Relaxed structures: Co2PtSi2

Films of Co2PtSi2 with (100) faces were cut to different thicknesses. Each has the bulk's composition, and bare surfaces. Indices refer to the conventional cell of the ordered crystal (P4/mbm). The in-plane lattice was held at the bulk's, and all atoms relaxed.

Co2PtSi2 (P4/mbm), relaxed in PBEsol:
{"group": "P4/mbm", "cell": {"a": 6.599, "c": 2.66}, "sites": [["Co", "4g", 0.1418, 0.6418, 0], ["Pt", "2b", 0, 0, 0.5], ["Si", "4h", 0.15, 0.35, 0.5]]}

The (100) surface of Co2PtSi2 (P4/mbm), 6.6 Å film, spin-polarized, relaxed in r2SCAN:
10
Lattice="6.6118 0 0 0 2.6603 0 0 0 18.279" pbc="T T F"
Si 0.983 1.33 6.525
Co 5.588 0 6.57
Pt 3.285 1.33 7.447
Co 0.987 0 8.456
Si 5.687 1.33 8.501
Co 4.292 0 9.823
Si 2.381 1.33 9.778
Pt 6.591 1.33 10.832
Co 2.282 0 11.709
Si 4.289 1.33 11.754

The (100) surface of Co2PtSi2 (P4/mbm), 6.6 Å film, spin-polarized, relaxed in PBEsol:
10
Lattice="6.5988 0 0 0 2.6597 0 0 0 18.279" pbc="T T F"
Si 0.954 1.33 6.545
Co 5.636 0 6.667
Pt 3.23 1.33 7.447
Co 1.003 0 8.501
Si 5.674 1.33 8.499
Co 4.302 0 9.778
Si 2.375 1.33 9.78
Pt 6.529 1.33 10.832
Co 2.337 0 11.612
Si 4.253 1.33 11.734

The (100) surface of Co2PtSi2 (P4/mbm), 9.9 Å film, spin-polarized, relaxed in r2SCAN:
15
Lattice="6.6118 0 0 0 2.6603 0 0 0 21.5786" pbc="T T F"
Co 5.512 0 6.541
Si 0.911 1.33 6.523
Pt 3.198 1.33 7.467
Co 0.891 0 8.457
Si 5.578 1.33 8.465
Si 2.328 1.33 9.775
Co 4.251 0 9.864
Pt 0 1.33 10.789
Co 2.361 0 11.714
Si 4.284 1.33 11.803
Co 5.721 0 13.122
Si 1.034 1.33 13.114
Pt 3.414 1.33 14.111
Co 1.1 0 15.038
Si 5.701 1.33 15.056

The (100) surface of Co2PtSi2 (P4/mbm), 9.9 Å film, spin-polarized, relaxed in PBEsol:
15
Lattice="6.5988 0 0 0 2.6597 0 0 0 21.5786" pbc="T T F"
Si 0.87 1.33 6.541
Co 5.561 0 6.646
Pt 3.144 1.33 7.464
Co 0.907 0 8.492
Si 5.553 1.33 8.477
Si 2.32 1.33 9.779
Co 4.231 0 9.857
Pt 0 1.33 10.789
Co 2.367 0 11.721
Si 4.279 1.33 11.799
Co 5.691 0 13.086
Si 1.046 1.33 13.102
Pt 3.455 1.33 14.115
Co 1.038 0 14.933
Si 5.729 1.33 15.037

The (100) surface of Co2PtSi2 (P4/mbm), 13.2 Å film, relaxed in r2SCAN (doubtful: a missing or small moment may come from starting with too little spin, or none):
20
Lattice="6.6118 0 0 0 2.6603 0 0 0 24.8781" pbc="T T F"
Si 0.926 1.33 6.547
Co 5.657 0 6.638
Pt 3.181 1.33 7.451
Co 0.941 0 8.498
Si 5.61 1.33 8.464
Co 4.283 0 9.839
Si 2.368 1.33 9.774
Pt 0.033 1.33 10.817
Co 2.413 0 11.707
Si 4.34 1.33 11.777
Si 1.034 1.33 13.101
Co 5.719 0 13.171
Pt 3.339 1.33 14.062
Co 0.977 0 15.039
Si 5.674 1.33 15.105
Co 4.247 0 16.38
Si 2.304 1.33 16.414
Pt 6.487 1.33 17.428
Co 2.351 0 18.24
Si 4.232 1.33 18.331

The (100) surface of Co2PtSi2 (P4/mbm), 13.2 Å film, relaxed in PBEsol (doubtful: a missing or small moment may come from starting with too little spin, or none):
20
Lattice="6.5988 0 0 0 2.6597 0 0 0 24.8781" pbc="T T F"
Si 0.912 1.33 6.549
Co 5.612 0 6.658
Pt 3.179 1.33 7.458
Co 0.951 0 8.504
Si 5.6 1.33 8.476
Co 4.28 0 9.847
Si 2.368 1.33 9.777
Pt 0.041 1.33 10.814
Co 2.411 0 11.712
Si 4.339 1.33 11.782
Si 1.04 1.33 13.096
Co 5.711 0 13.166
Pt 3.34 1.33 14.065
Co 0.981 0 15.031
Si 5.668 1.33 15.101
Co 4.25 0 16.374
Si 2.301 1.33 16.402
Pt 6.479 1.33 17.42
Co 2.312 0 18.22
Si 4.212 1.33 18.329

The (100) surface of Co2PtSi2 (P4/mbm), 16.5 Å film, relaxed in r2SCAN (doubtful: a missing or small moment may come from starting with too little spin, or none):
25
Lattice="6.6118 0 0 0 2.6603 0 0 0 28.1776" pbc="T T F"
Si 0.892 1.33 6.544
Co 5.623 0 6.634
Pt 3.144 1.33 7.45
Co 0.903 0 8.494
Si 5.572 1.33 8.46
Co 4.242 0 9.833
Si 2.327 1.33 9.774
Pt 6.607 1.33 10.814
Co 2.377 0 11.711
Si 4.298 1.33 11.77
Si 0.992 1.33 13.096
Co 5.671 0 13.16
Pt 3.306 1.33 14.089
Co 0.941 0 15.018
Si 5.62 1.33 15.082
Si 2.314 1.33 16.408
Co 4.235 0 16.467
Pt 0.005 1.33 17.364
Co 2.37 0 18.345
Si 4.285 1.33 18.403
Co 5.709 0 19.683
Si 1.04 1.33 19.717
Pt 3.468 1.33 20.728
Co 0.989 0 21.544
Si 5.72 1.33 21.633

The (100) surface of Co2PtSi2 (P4/mbm), 16.5 Å film, relaxed in PBEsol (doubtful: a missing or small moment may come from starting with too little spin, or none):
25
Lattice="6.5988 0 0 0 2.6597 0 0 0 28.1776" pbc="T T F"
Si 0.87 1.33 6.549
Co 5.57 0 6.657
Pt 3.136 1.33 7.459
Co 0.907 0 8.503
Si 5.557 1.33 8.476
Co 4.233 0 9.843
Si 2.322 1.33 9.781
Pt 6.595 1.33 10.814
Co 2.369 0 11.717
Si 4.291 1.33 11.778
Si 0.992 1.33 13.095
Co 5.659 0 13.159
Pt 3.299 1.33 14.089
Co 0.94 0 15.019
Si 5.607 1.33 15.082
Si 2.308 1.33 16.4
Co 4.23 0 16.46
Pt 0.003 1.33 17.364
Co 2.365 0 18.335
Si 4.277 1.33 18.397
Co 5.691 0 19.675
Si 1.042 1.33 19.702
Pt 3.462 1.33 20.718
Co 1.029 0 21.521
Si 5.729 1.33 21.628
